Relaxed structures: Mn2Mo

In Mn2Mo, a fraction x of the Mo atoms was replaced by W. Every composition used one cell of 9 atoms with 3 of these sites, and the atoms and the lattice relaxed.

Mn2Mo (Fmmm), spin-polarized, relaxed in r2SCAN (our DFT code) (doubtful):
{"group": "Fmmm", "cell": {"a": 4.497, "b": 4.498, "c": 8.597}, "sites": [["Mn", "8i", 0, 0, 0.3403], ["Mo", "4a", 0, 0, 0]]}

Mn2Mo (Fmmm), spin-polarized, relaxed in PBEsol (our DFT code):
{"group": "Fmmm", "cell": {"a": 4.165, "b": 4.168, "c": 8.547}, "sites": [["Mn", "8i", 0, 0, 0.3305], ["Mo", "4a", 0, 0, 0]]}

Mn2Mo (started in Fmmm), spin-polarized, relaxed in GAM (VASP) (doubtful):
{"group": "I4/mmm", "cell": {"a": 3.202, "c": 8.716}, "sites": [["Mn", "4e", 0, 0, 0.3376], ["Mo", "2a", 0, 0, 0]]}

Mn2Mo (Fmmm), spin-polarized, relaxed in r2SCAN+rVV10 (our DFT code) (doubtful):
{"group": "Fmmm", "cell": {"a": 4.47, "b": 4.472, "c": 8.555}, "sites": [["Mn", "8i", 0, 0, 0.34], ["Mo", "4a", 0, 0, 0]]}

Mn6Mo2W (Fmmm), spin-polarized, relaxed in PBEsol (our DFT code):
{"group": "Fmmm", "cell": {"a": 4.175, "b": 8.547, "c": 12.523}, "sites": [["Mn", "8h", 0, 0.1696, 0.5], ["Mn", "16m", 0, 0.1688, 0.1671], ["Mo", "8i", 0, 0, 0.3335], ["W", "4a", 0, 0, 0]]}

Mn6Mo2W (Fmmm), spin-polarized, relaxed in GAM (VASP) (doubtful):
{"group": "Fmmm", "cell": {"a": 4.49, "b": 8.648, "c": 13.471}, "sites": [["Mn", "8h", 0, 0.1642, 0.5], ["Mn", "16m", 0, 0.1618, 0.1666], ["Mo", "8i", 0, 0, 0.3343], ["W", "4a", 0, 0, 0]]}

Mn6Mo2W (Fmmm), spin-polarized, relaxed in r2SCAN+rVV10 (our DFT code) (doubtful):
{"group": "Fmmm", "cell": {"a": 4.465, "b": 8.51, "c": 13.393}, "sites": [["Mn", "8h", 0, 0.1615, 0.5], ["Mn", "16m", 0, 0.1598, 0.1669], ["Mo", "8i", 0, 0, 0.3338], ["W", "4a", 0, 0, 0]]}

Mn6MoW2 (Fmmm), spin-polarized, relaxed in PBEsol (our DFT code) (doubtful: it relaxed to a cell whose proportions differ from the given one's by over 8%):
{"group": "Fmmm", "cell": {"a": 4.176, "b": 8.563, "c": 12.53}, "sites": [["Mn", "8h", 0, 0.1685, 0.5], ["Mn", "16m", 0, 0.1692, 0.1662], ["Mo", "4a", 0, 0, 0], ["W", "8i", 0, 0, 0.3331]]}

Mn2W (I4/mmm), spin-polarized, relaxed in r2SCAN (our DFT code):
{"group": "I4/mmm", "cell": {"a": 3.163, "c": 8.477}, "sites": [["Mn", "4e", 0, 0, 0.3393], ["W", "2a", 0, 0, 0]]}

Mn2W (I4/mmm), spin-polarized, relaxed in PBEsol (our DFT code) (doubtful: it relaxed to a cell whose proportions differ from the given one's by over 8%):
{"group": "I4/mmm", "cell": {"a": 2.954, "c": 8.58}, "sites": [["Mn", "4e", 0, 0, 0.3312], ["W", "2a", 0, 0, 0]]}

Mn2W (I4/mmm), spin-polarized, relaxed in r2SCAN+rVV10 (our DFT code):
{"group": "I4/mmm", "cell": {"a": 3.146, "c": 8.448}, "sites": [["Mn", "4e", 0, 0, 0.339], ["W", "2a", 0, 0, 0]]}
